Relaxed structures: Cr2Nb2C3Si

The amount of Sn in Cr2Nb2C3Si was varied, by putting it in place of one Si atom (12-fold site) in cells of 48 and 32 atoms. In each cell the atoms and the lattice relaxed.

Cr2Nb2C3Si (P3m1), spin-polarized, relaxed in r2SCAN:
{"group": "P3m1", "cell": {"a": 3.086, "c": 22.209}, "sites": [["C", "1a", 0, 0, 0.5086], ["C", "1a", 0, 0, 0.9933], ["C", "1b", "1/3", "2/3", 0.6133], ["C", "1b", "1/3", "2/3", 0.8878], ["C", "1c", "2/3", "1/3", 0.0981], ["C", "1c", "2/3", "1/3", 0.391], ["Cr", "1a", 0, 0, 0.8463], ["Cr", "1b", "1/3", "2/3", 0.0456], ["Cr", "1c", "2/3", "1/3", 0.5605], ["Cr", "1c", "2/3", "1/3", 0.9462], ["Nb", "1a", 0, 0, 0.153], ["Nb", "1a", 0, 0, 0.3345], ["Nb", "1a", 0, 0, 0.6673], ["Nb", "1b", "1/3", "2/3", 0.4508], ["Si", "1b", "1/3", "2/3", 0.2432], ["Si", "1c", "2/3", "1/3", 0.7606]]}

Cr2Nb2C3Si (P3m1), spin-polarized, relaxed in PBEsol (doubtful):
{"group": "P3m1", "cell": {"a": 3.036, "c": 21.932}, "sites": [["C", "1a", 0, 0, 0.5127], ["C", "1a", 0, 0, 0.9909], ["C", "1b", "1/3", "2/3", 0.6137], ["C", "1b", "1/3", "2/3", 0.8882], ["C", "1c", "2/3", "1/3", 0.0924], ["C", "1c", "2/3", "1/3", 0.3926], ["Cr", "1a", 0, 0, 0.8489], ["Cr", "1b", "1/3", "2/3", 0.0424], ["Cr", "1c", "2/3", "1/3", 0.5639], ["Cr", "1c", "2/3", "1/3", 0.9414], ["Nb", "1a", 0, 0, 0.149], ["Nb", "1a", 0, 0, 0.3357], ["Nb", "1a", 0, 0, 0.6694], ["Nb", "1b", "1/3", "2/3", 0.4527], ["Si", "1b", "1/3", "2/3", 0.2418], ["Si", "1c", "2/3", "1/3", 0.7644]]}

Cr2Nb2C3Si (P3m1), spin-polarized, relaxed in r2SCAN+rVV10:
{"group": "P3m1", "cell": {"a": 3.079, "c": 22.16}, "sites": [["C", "1a", 0, 0, 0.5089], ["C", "1a", 0, 0, 0.9932], ["C", "1b", "1/3", "2/3", 0.6132], ["C", "1b", "1/3", "2/3", 0.8879], ["C", "1c", "2/3", "1/3", 0.0977], ["C", "1c", "2/3", "1/3", 0.3911], ["Cr", "1a", 0, 0, 0.8462], ["Cr", "1b", "1/3", "2/3", 0.0454], ["Cr", "1c", "2/3", "1/3", 0.5607], ["Cr", "1c", "2/3", "1/3", 0.946], ["Nb", "1a", 0, 0, 0.1528], ["Nb", "1a", 0, 0, 0.3345], ["Nb", "1a", 0, 0, 0.6676], ["Nb", "1b", "1/3", "2/3", 0.4509], ["Si", "1b", "1/3", "2/3", 0.2431], ["Si", "1c", "2/3", "1/3", 0.7609]]}

Cr2Nb2C3Si (P3m1), spin-polarized, relaxed in HSE06:
{"group": "P3m1", "cell": {"a": 3.087, "c": 22.223}, "sites": [["C", "1a", 0, 0, 0.5062], ["C", "1a", 0, 0, 0.9948], ["C", "1b", "1/3", "2/3", 0.6132], ["C", "1b", "1/3", "2/3", 0.8882], ["C", "1c", "2/3", "1/3", 0.1008], ["C", "1c", "2/3", "1/3", 0.3903], ["Cr", "1a", 0, 0, 0.8472], ["Cr", "1b", "1/3", "2/3", 0.0472], ["Cr", "1c", "2/3", "1/3", 0.5587], ["Cr", "1c", "2/3", "1/3", 0.9479], ["Nb", "1a", 0, 0, 0.1543], ["Nb", "1a", 0, 0, 0.3348], ["Nb", "1a", 0, 0, 0.6663], ["Nb", "1b", "1/3", "2/3", 0.4491], ["Si", "1b", "1/3", "2/3", 0.2438], ["Si", "1c", "2/3", "1/3", 0.7573]]}

Sn substituting for Si (12-fold site) in Cr2Nb2C3Si (P3m1), 16.7% Sn, spin-polarized, relaxed in r2SCAN:
{"group": "P31m", "cell": {"a": 5.35, "c": 22.47}, "sites": [["C", "1a", 0, 0, 0.615], ["C", "1a", 0, 0, 0.8863], ["C", "2b", "1/3", "2/3", 0.6151], ["C", "2b", "1/3", "2/3", 0.8862], ["C", "3c", 0, 0.3301, 0.0938], ["C", "3c", 0, 0.3311, 0.3953], ["C", "3c", 0, 0.6652, 0.9904], ["C", "3c", 0, 0.6662, 0.5116], ["Cr", "1a", 0, 0, 0.0436], ["Cr", "2b", "1/3", "2/3", 0.0411], ["Cr", "3c", 0, 0.3316, 0.9439], ["Cr", "3c", 0, 0.333, 0.5629], ["Cr", "3c", 0, 0.6663, 0.8452], ["Nb", "1a", 0, 0, 0.4531], ["Nb", "2b", "1/3", "2/3", 0.4549], ["Nb", "3c", 0, 0.6562, 0.1474], ["Nb", "3c", 0, 0.6564, 0.3399], ["Nb", "3c", 0, 0.6667, 0.6684], ["Si", "2b", "1/3", "2/3", 0.2428], ["Si", "3c", 0, 0.3331, 0.7606], ["Sn", "1a", 0, 0, 0.2434]]}

Sn substituting for Si (12-fold site) in Cr2Nb2C3Si (P3m1), 16.7% Sn, spin-polarized, relaxed in PBEsol:
{"group": "P31m", "cell": {"a": 5.274, "c": 22.086}, "sites": [["C", "1a", 0, 0, 0.6162], ["C", "1a", 0, 0, 0.8861], ["C", "2b", "1/3", "2/3", 0.616], ["C", "2b", "1/3", "2/3", 0.886], ["C", "3c", 0, 0.3272, 0.0884], ["C", "3c", 0, 0.3309, 0.3969], ["C", "3c", 0, 0.6604, 0.9876], ["C", "3c", 0, 0.6661, 0.516], ["Cr", "1a", 0, 0, 0.0463], ["Cr", "2b", "1/3", "2/3", 0.0338], ["Cr", "3c", 0, 0.3216, 0.9379], ["Cr", "3c", 0, 0.3318, 0.567], ["Cr", "3c", 0, 0.6644, 0.8466], ["Nb", "1a", 0, 0, 0.4559], ["Nb", "2b", "1/3", "2/3", 0.4566], ["Nb", "3c", 0, 0.6516, 0.1439], ["Nb", "3c", 0, 0.6594, 0.341], ["Nb", "3c", 0, 0.6664, 0.6714], ["Si", "2b", "1/3", "2/3", 0.2417], ["Si", "3c", 0, 0.3315, 0.7652], ["Sn", "1a", 0, 0, 0.2417]]}

Sn substituting for Si (12-fold site) in Cr2Nb2C3Si (P3m1), 16.7% Sn, spin-polarized, relaxed in r2SCAN+rVV10:
{"group": "P31m", "cell": {"a": 5.338, "c": 22.421}, "sites": [["C", "1a", 0, 0, 0.615], ["C", "1a", 0, 0, 0.8865], ["C", "2b", "1/3", "2/3", 0.6151], ["C", "2b", "1/3", "2/3", 0.8863], ["C", "3c", 0, 0.3302, 0.0934], ["C", "3c", 0, 0.3311, 0.3953], ["C", "3c", 0, 0.6654, 0.9903], ["C", "3c", 0, 0.6662, 0.5119], ["Cr", "1a", 0, 0, 0.0433], ["Cr", "2b", "1/3", "2/3", 0.0409], ["Cr", "3c", 0, 0.3322, 0.9438], ["Cr", "3c", 0, 0.3329, 0.5631], ["Cr", "3c", 0, 0.6665, 0.8452], ["Nb", "1a", 0, 0, 0.4533], ["Nb", "2b", "1/3", "2/3", 0.4549], ["Nb", "3c", 0, 0.6564, 0.1472], ["Nb", "3c", 0, 0.6566, 0.3397], ["Nb", "3c", 0, 0.6667, 0.6687], ["Si", "2b", "1/3", "2/3", 0.2427], ["Si", "3c", 0, 0.333, 0.7609], ["Sn", "1a", 0, 0, 0.2432]]}

Sn substituting for Si (12-fold site) in Cr2Nb2C3Si (P3m1), 25% Sn, spin-polarized, relaxed in r2SCAN:
32
Lattice="3.0946 0 0 -1.5473 2.68 0 0 0 45.0655" pbc="T T T"
Cr 0 1.787 0.724
C 1.547 0.893 1.891
Nb 0 0 3.067
Sn 0 1.787 5.473
Nb 0 0 7.891
C 1.547 0.893 9.119
Nb 0 1.787 10.441
C 0 0 11.735
Cr 1.547 0.893 12.886
C 0 1.787 14.06
Nb 0 0 15.257
Si 1.547 0.893 17.324
Cr 0 0 19.225
C 0 1.787 20.141
Cr 1.547 0.893 21.441
C 0 0 22.481
Cr 0 1.787 23.644
C 1.547 0.893 24.807
Nb 0 0 26.019
Si 0 1.787 28.019
Nb 0 0 30.04
C 1.547 0.893 31.291
Nb 0 1.787 32.617
C 0 0 33.897
Cr 1.547 0.893 35.048
C 0 1.787 36.22
Nb 0 0 37.416
Si 1.547 0.893 39.483
Cr 0 0 41.386
C 0 1.787 42.301
Cr 1.547 0.893 43.599
C 0 0 44.641

Sn substituting for Si (12-fold site) in Cr2Nb2C3Si (P3m1), 25% Sn, spin-polarized, relaxed in PBEsol (doubtful):
32
Lattice="3.0486 0 0 -1.5243 2.6402 0 0 0 44.3903" pbc="T T T"
Cr 0 1.76 0.672
C 1.524 0.88 1.757
Nb 0 0 2.96
Sn 0 1.76 5.367
Nb 0 0 7.785
C 1.524 0.88 9.006
Nb 0 1.76 10.313
C 0 0 11.633
Cr 1.524 0.88 12.769
C 0 1.76 13.845
Nb 0 0 15.063
Si 1.524 0.88 17.14
Cr 0 0 18.99
C 0 1.76 19.837
Cr 1.524 0.88 21.013
C 0 0 22.083
Cr 0 1.76 23.209
C 1.524 0.88 24.305
Nb 0 0 25.538
Si 0 1.76 27.563
Nb 0 0 29.614
C 1.524 0.88 30.857
Nb 0 1.76 32.172
C 0 0 33.481
Cr 1.524 0.88 34.604
C 0 1.76 35.692
Nb 0 0 36.907
Si 1.524 0.88 38.982
Cr 0 0 40.822
C 0 1.76 41.682
Cr 1.524 0.88 42.847
C 0 0 43.93

Sn substituting for Si (12-fold site) in Cr2Nb2C3Si (P3m1), 25% Sn, spin-polarized, relaxed in r2SCAN+rVV10:
32
Lattice="3.0872 0 0 -1.5436 2.6736 0 0 0 44.9558" pbc="T T T"
Cr 0 1.782 0.723
C 1.544 0.891 1.882
Nb 0 0 3.063
Sn 0 1.782 5.457
Nb 0 0 7.864
C 1.544 0.891 9.093
Nb 0 1.782 10.413
C 0 0 11.707
Cr 1.544 0.891 12.854
C 0 1.782 14.02
Nb 0 0 15.222
Si 1.544 0.891 17.286
Cr 0 0 19.175
C 0 1.782 20.093
Cr 1.544 0.891 21.381
C 0 0 22.422
Cr 0 1.782 23.58
C 1.544 0.891 24.736
Nb 0 0 25.951
Si 0 1.782 27.947
Nb 0 0 29.966
C 1.544 0.891 31.217
Nb 0 1.782 32.541
C 0 0 33.822
Cr 1.544 0.891 34.968
C 0 1.782 36.133
Nb 0 0 37.333
Si 1.544 0.891 39.397
Cr 0 0 41.289
C 0 1.782 42.205
Cr 1.544 0.891 43.496
C 0 0 44.535

Sn substituting for Si (12-fold site) in Cr2Nb2C3Si (P3m1), 25% Sn, spin-polarized, relaxed in HSE06:
32
Lattice="3.0952 0 0 -1.5476 2.6806 0 0 0 45.0803" pbc="T T T"
Cr 0 1.787 0.764
C 1.548 0.894 1.972
Nb 0 0 3.117
Sn 0 1.787 5.496
Nb 0 0 7.889
C 1.548 0.894 9.105
Nb 0 1.787 10.407
C 0 0 11.685
Cr 1.548 0.894 12.844
C 0 1.787 14.062
Nb 0 0 15.233
Si 1.548 0.894 17.253
Cr 0 0 19.246
C 0 1.787 20.151
Cr 1.548 0.894 21.478
C 0 0 22.517
Cr 0 1.787 23.679
C 1.548 0.894 24.869
Nb 0 0 26.054
Si 0 1.787 28.04
Nb 0 0 30.057
C 1.548 0.894 31.286
Nb 0 1.787 32.589
C 0 0 33.858
Cr 1.548 0.894 35.021
C 0 1.787 36.229
Nb 0 0 37.4
Si 1.548 0.894 39.427
Cr 0 0 41.418
C 0 1.787 42.33
Cr 1.548 0.894 43.646
C 0 0 44.702
